Relaxed structures: CoTa2O6

One point defect at a time was put into CoTa2O6: O vacancy (site 1 of 2); Co-on-Ta antisite. The perfect cell has 36 atoms. Its lattice was held, and the atoms relaxed.

A neutral O vacancy (site 1 of 2) in CoTa2O6 (P42/mnm), 36-atom cell, spin-polarized, relaxed in r2SCAN (VASP):
{"group": "Imm2", "cell": {"a": 6.717, "b": 18.274, "c": 6.717}, "sites": [["Co", "2a", 0, 0, 0.0305], ["Co", "2b", 0, 0.5, 0.9939], ["Co", "4d", 0, 0.2541, 0.4974], ["O", "2a", 0, 0, 0.6488], ["O", "2b", 0, 0.5, 0.3048], ["O", "2b", 0, 0.5, 0.6862], ["O", "4d", 0, 0.1653, 0.3009], ["O", "4d", 0, 0.1669, 0.7123], ["O", "4d", 0, 0.3388, 0.7018], ["O", "4d", 0, 0.3409, 0.2883], ["O", "8e", 0.1896, 0.2497, 0.0007], ["O", "8e", 0.2014, 0.0863, 0.0027], ["O", "8e", 0.2093, 0.412, 0.9908], ["Ta", "4d", 0, 0.0942, 0.5206], ["Ta", "4d", 0, 0.1656, 0.0155], ["Ta", "4d", 0, 0.3342, 0.9934], ["Ta", "4d", 0, 0.4161, 0.4956]]}

A neutral O vacancy (site 1 of 2) in CoTa2O6 (P42/mnm), 36-atom cell, spin-polarized, relaxed in PBEsol (VASP):
{"group": "Imm2", "cell": {"a": 6.722, "b": 18.006, "c": 6.722}, "sites": [["Co", "2a", 0, 0, 0.0189], ["Co", "2b", 0, 0.5, 0.9931], ["Co", "4d", 0, 0.2547, 0.4988], ["O", "2a", 0, 0, 0.6373], ["O", "2b", 0, 0.5, 0.3027], ["O", "2b", 0, 0.5, 0.6884], ["O", "4d", 0, 0.1679, 0.3025], ["O", "4d", 0, 0.1702, 0.7163], ["O", "4d", 0, 0.3374, 0.7022], ["O", "4d", 0, 0.3395, 0.288], ["O", "8e", 0.1911, 0.2495, 0.0019], ["O", "8e", 0.2016, 0.0843, 0.003], ["O", "8e", 0.2113, 0.4131, 0.9885], ["Ta", "4d", 0, 0.0975, 0.5235], ["Ta", "4d", 0, 0.1651, 0.0175], ["Ta", "4d", 0, 0.3349, 0.9941], ["Ta", "4d", 0, 0.4157, 0.496]]}

A neutral Co-on-Ta antisite in CoTa2O6 (P42/mnm), 36-atom cell, spin-polarized, relaxed in PBEsol (VASP):
36
Lattice="-4.7533 4.7533 0 -4.7533 -4.7533 0 4.7533 0 9.0031" pbc="T T T"
O -3.29 -3.29 0.019
O -6.218 -1.465 0.003
O -1.463 -1.463 0.019
O -3.288 1.465 0.003
Co 0 0 0.167
O -3.793 -0.96 1.537
O -5.713 0.96 1.537
Ta -2.377 2.377 1.547
Ta -2.377 -2.377 1.635
O -0.927 0.927 1.612
O -3.826 3.826 1.612
O -6.158 -1.405 2.949
O -3.349 1.405 2.949
O -3.382 -3.382 2.969
O -1.371 -1.371 2.969
Ta -4.753 0 2.967
Co 0 0 3.009
Co -2.377 -2.377 4.403
O -3.838 -0.915 4.501
O 0.945 -0.945 4.453
O -5.668 0.915 4.501
O -0.945 0.945 4.453
Co -2.377 2.377 4.477
Ta 0 0 5.861
O -1.418 -1.418 6.031
O 1.418 1.418 6.031
Ta -4.753 0 6.059
O -3.345 1.409 6.052
O -1.409 3.345 6.052
Ta -2.377 -2.377 7.449
O 0.958 -0.958 7.406
O -0.958 0.958 7.406
O -0.963 -3.79 7.478
O -3.79 -0.963 7.478
Ta -2.377 2.377 7.518
Co 0 0 8.943
